Relaxed structures: Ti3MoC4

Films of Ti3MoC4 with (100) faces were cut to different thicknesses. Each has the bulk's composition, and bare surfaces. The in-plane lattice was held at the bulk's, and all atoms relaxed.

The (100) surface of Ti3MoC4 (I4/mmm), 4.3 Å film, relaxed in r2SCAN:
16
Lattice="8.6759 0 0 0 4.3176 0 0 0 15.1439" pbc="T T F"
C 0 0 6.478
C 4.338 0 6.479
C 2.162 2.159 6.477
Ti 4.338 2.159 6.548
C 6.514 2.159 6.477
Ti 2.14 0 6.556
Ti 6.536 0 6.556
Mo 0 2.159 6.646
Mo 4.338 0 8.498
Ti 0 0 8.596
Ti 2.198 2.159 8.588
Ti 6.478 2.159 8.588
C 2.176 0 8.666
C 6.5 0 8.666
C 0 2.159 8.665
C 4.338 2.159 8.666

The (100) surface of Ti3MoC4 (I4/mmm), 4.3 Å film, relaxed in PBEsol:
16
Lattice="8.6038 0 0 0 4.2877 0 0 0 15.1439" pbc="T T F"
C 0 0 6.478
C 4.302 0 6.478
C 2.146 2.144 6.475
C 6.458 2.144 6.475
Ti 2.124 0 6.562
Ti 6.48 0 6.562
Mo 0 2.144 6.648
Ti 4.302 2.144 6.555
Mo 4.302 0 8.496
Ti 0 0 8.589
Ti 2.178 2.144 8.582
Ti 6.425 2.144 8.582
C 2.156 0 8.669
C 6.447 0 8.669
C 0 2.144 8.666
C 4.302 2.144 8.666

The (100) surface of Ti3MoC4 (I4/mmm), 6.4 Å film, relaxed in r2SCAN:
24
Lattice="8.6759 0 0 0 4.3176 0 0 0 17.2878" pbc="T T F"
C 4.338 0 6.428
C 0 0 6.464
C 2.176 2.159 6.469
C 6.499 2.159 6.469
Ti 2.172 0 6.571
Ti 6.504 0 6.571
Ti 4.338 2.159 6.569
Mo 0 2.159 6.668
Ti 0 0 8.644
C 2.149 0 8.644
Mo 4.338 0 8.644
C 6.527 0 8.644
C 0 2.159 8.644
Ti 2.211 2.159 8.644
C 4.338 2.159 8.644
Ti 6.465 2.159 8.644
Mo 0 2.159 10.619
Ti 2.172 0 10.717
Ti 6.504 0 10.717
Ti 4.338 2.159 10.719
C 0 0 10.823
C 2.176 2.159 10.819
C 6.499 2.159 10.819
C 4.338 0 10.859

The (100) surface of Ti3MoC4 (I4/mmm), 6.4 Å film, relaxed in PBEsol:
24
Lattice="8.6038 0 0 0 4.2877 0 0 0 17.2878" pbc="T T F"
C 4.302 0 6.444
C 0 0 6.474
C 2.159 2.144 6.476
C 6.445 2.144 6.476
Ti 2.151 0 6.585
Ti 6.453 0 6.585
Ti 4.302 2.144 6.583
Mo 0 2.144 6.675
Ti 0 0 8.644
C 2.131 0 8.644
Mo 4.302 0 8.644
C 6.472 0 8.644
C 0 2.144 8.644
Ti 2.19 2.144 8.644
C 4.302 2.144 8.644
Ti 6.414 2.144 8.644
Mo 0 2.144 10.613
Ti 2.151 0 10.703
Ti 6.453 0 10.703
Ti 4.302 2.144 10.705
C 0 0 10.814
C 4.302 0 10.843
C 2.159 2.144 10.812
C 6.445 2.144 10.812

The (100) surface of Ti3MoC4 (I4/mmm), 8.6 Å film, relaxed in r2SCAN:
32
Lattice="8.6759 0 0 0 4.3176 0 0 0 19.4317" pbc="T T F"
C 0 0 6.439
C 4.338 0 6.451
C 2.176 2.159 6.458
C 6.5 2.159 6.458
Ti 2.168 0 6.558
Ti 6.508 0 6.558
Mo 0 2.159 6.647
Ti 4.338 2.159 6.556
C 2.144 0 8.613
C 6.532 0 8.613
C 0 2.159 8.593
C 4.338 2.159 8.615
Ti 0 0 8.673
Mo 4.338 0 8.693
Ti 2.197 2.159 8.663
Ti 6.479 2.159 8.663
Mo 0 2.159 10.739
C 0 0 10.816
Ti 2.141 0 10.769
C 4.338 0 10.839
Ti 6.535 0 10.769
C 2.194 2.159 10.818
Ti 4.338 2.159 10.759
C 6.482 2.159 10.818
Mo 4.338 0 12.784
Ti 0 0 12.876
Ti 2.17 2.159 12.874
Ti 6.505 2.159 12.874
C 2.162 0 12.974
C 6.514 0 12.974
C 0 2.159 12.981
C 4.338 2.159 12.992

The (100) surface of Ti3MoC4 (I4/mmm), 8.6 Å film, relaxed in PBEsol:
32
Lattice="8.6038 0 0 0 4.2877 0 0 0 19.4317" pbc="T T F"
C 0 0 6.459
C 4.302 0 6.47
C 2.157 2.144 6.47
C 6.447 2.144 6.47
Ti 2.146 0 6.58
Ti 6.458 0 6.58
Ti 4.302 2.144 6.575
Mo 0 2.144 6.662
C 2.127 0 8.624
C 6.477 0 8.624
C 0 2.144 8.608
C 4.302 2.144 8.624
Ti 0 0 8.68
Mo 4.302 0 8.689
Ti 2.177 2.144 8.671
Ti 6.426 2.144 8.671
Mo 0 2.144 10.742
C 0 0 10.808
Ti 2.124 0 10.761
C 4.302 0 10.823
Ti 6.479 0 10.761
C 2.175 2.144 10.808
Ti 4.302 2.144 10.751
C 6.429 2.144 10.808
Mo 4.302 0 12.769
Ti 0 0 12.857
Ti 2.156 2.144 12.852
Ti 6.448 2.144 12.852
C 2.145 0 12.962
C 6.459 0 12.962
C 0 2.144 12.962
C 4.302 2.144 12.973

The (100) surface of Ti3MoC4 (I4/mmm), 10.7 Å film, relaxed in r2SCAN:
40
Lattice="8.6759 0 0 0 4.3176 0 0 0 21.5756" pbc="T T F"
C 0 0 6.443
C 4.338 0 6.432
C 2.168 2.159 6.458
Ti 4.338 2.159 6.548
C 6.508 2.159 6.458
Ti 2.163 0 6.563
Ti 6.513 0 6.563
Mo 0 2.159 6.649
C 2.143 0 8.609
C 6.532 0 8.609
C 0 2.159 8.606
C 4.338 2.159 8.604
Ti 0 0 8.669
Mo 4.338 0 8.701
Ti 2.203 2.159 8.674
Ti 6.472 2.159 8.674
C 0 0 10.788
Ti 2.158 0 10.788
C 4.338 0 10.788
Ti 6.518 0 10.788
Mo 0 2.159 10.788
C 2.202 2.159 10.788
Ti 4.338 2.159 10.788
C 6.474 2.159 10.788
Ti 0 0 12.907
Mo 4.338 0 12.875
Ti 2.203 2.159 12.902
Ti 6.472 2.159 12.902
C 2.143 0 12.967
C 6.532 0 12.967
C 0 2.159 12.969
C 4.338 2.159 12.972
Mo 0 2.159 14.927
Ti 2.163 0 15.012
Ti 6.513 0 15.012
Ti 4.338 2.159 15.027
C 0 0 15.132
C 4.338 0 15.144
C 2.168 2.159 15.117
C 6.508 2.159 15.117

The (100) surface of Ti3MoC4 (I4/mmm), 10.7 Å film, relaxed in PBEsol:
40
Lattice="8.6038 0 0 0 4.2877 0 0 0 21.5756" pbc="T T F"
C 0 0 6.469
C 4.302 0 6.465
C 2.151 2.144 6.479
C 6.452 2.144 6.479
Ti 2.142 0 6.591
Ti 6.461 0 6.591
Ti 4.302 2.144 6.579
Mo 0 2.144 6.671
C 2.126 0 8.626
C 6.477 0 8.626
C 0 2.144 8.626
C 4.302 2.144 8.621
Ti 0 0 8.681
Mo 4.302 0 8.697
Ti 2.183 2.144 8.687
Ti 6.421 2.144 8.687
C 0 0 10.788
Ti 2.14 0 10.788
C 4.302 0 10.788
Ti 6.464 0 10.788
Mo 0 2.144 10.788
C 2.182 2.144 10.788
Ti 4.302 2.144 10.788
C 6.422 2.144 10.788
Ti 0 0 12.895
C 2.126 0 12.949
Mo 4.302 0 12.878
C 6.477 0 12.949
C 0 2.144 12.949
Ti 2.183 2.144 12.888
Ti 6.421 2.144 12.888
C 4.302 2.144 12.954
Mo 0 2.144 14.905
Ti 2.142 0 14.984
Ti 6.461 0 14.984
Ti 4.302 2.144 14.997
C 0 0 15.107
C 4.302 0 15.111
C 2.151 2.144 15.096
C 6.452 2.144 15.096
